Crystal record: YFeB2 (Pnma)

The starting structure is that of GdOsB2 (Pnma), with Os replaced by Fe, and Gd replaced by Y.

Method
VASP relaxed the atoms and the lattice in PBE, with PBE PAW potentials (B, Fe_pv, Y_sv), a 520 eV cutoff, Gaussian smearing of 0.1 eV and 5×5×4 k-points along the computed cell's own vectors. The spins are collinear and spin–orbit coupling is left out, so no moment has an orbital part. An atom's moment is the part within a sphere round it, so the atoms' moments needn't add up to the cell's. In a test, such moments on V to Ni lay typically 0.2 to 0.4 μB from measured ordered moments. In a test, a search of spin orders like the one below ended with antiparallel spins for three in four known antiferromagnets, and with parallel ones for seven in eight ferromagnets.

Computing times, on virtual CPUs of a shared server
Method | k-points | Work | Runs | Total CPU time
PBE (VASP) | 5×5×4 | 1 cell of 16 atoms, relaxed | 5 | 58 min
A total includes any relaxation, mostly from another method's geometry, and further runs for band edges, spin states, other properties or references, whose cells and meshes can differ.

The PBE formation energy is against the pure elements, each relaxed by the same method, and has no fitted corrections. In a test on known compounds, such values lay typically 0.05 eV per atom from measured enthalpies, and over 0.18 in one case of ten. It doesn't show whether the crystal is stable against other compounds.

Results
Property | Method and value
Net spin moment of the 16-atom cell | PBE gives 4.06 μB
Formation energy | PBE gives −0.485 eV/atom
Volume | PBE gives 11.57 Å³ per atom

In PBE the state given has parallel spins, and no gap or one of under 0.1 eV. Its spins started with sizes of 3 μB on Fe. The crystal was first relaxed from a start with parallel spins, and two other patterns of signs were then tried at that geometry. The first state is the one given. The nearest other had antiparallel spins that cancel, and lay 54 meV per atom of Fe above it. An order that wasn't tried may lie lower. The relaxation kept the symmetry of the atoms and their starting spins. Any distortions of under 0.02 Å were then averaged out.

Structure
The crystal is orthorhombic (Pnma). Its 16-atom cell in JSON:
{"lattice_angstrom": [[5.8077, 0.0, 0.0], [0.0, 5.2031, 0.0], [0.0, 0.0, 6.1266]], "species": ["B", "B", "B", "B", "B", "B", "B", "B", "Fe", "Fe", "Fe", "Fe", "Y", "Y", "Y", "Y"], "fractional": [[0.3742, 0.0834, 0.5434], [0.8742, 0.4166, 0.9566], [0.6258, 0.5834, 0.4566], [0.1258, 0.9166, 0.0434], [0.6258, 0.9166, 0.4566], [0.1258, 0.5834, 0.0434], [0.3742, 0.4166, 0.5434], [0.8742, 0.0834, 0.9566], [0.1792, 0.25, 0.8191], [0.6792, 0.25, 0.6809], [0.8208, 0.75, 0.1809], [0.3208, 0.75, 0.3191], [0.0048, 0.25, 0.345], [0.5048, 0.25, 0.155], [0.9952, 0.75, 0.655], [0.4952, 0.75, 0.845]]}

Spin moments in μB, in the same order of atoms:
PBE: 0.00 0.00 0.00 0.00 0.00 0.00 0.00 0.00 1.11 1.11 1.11 1.11 −0.09 −0.09 −0.09 −0.09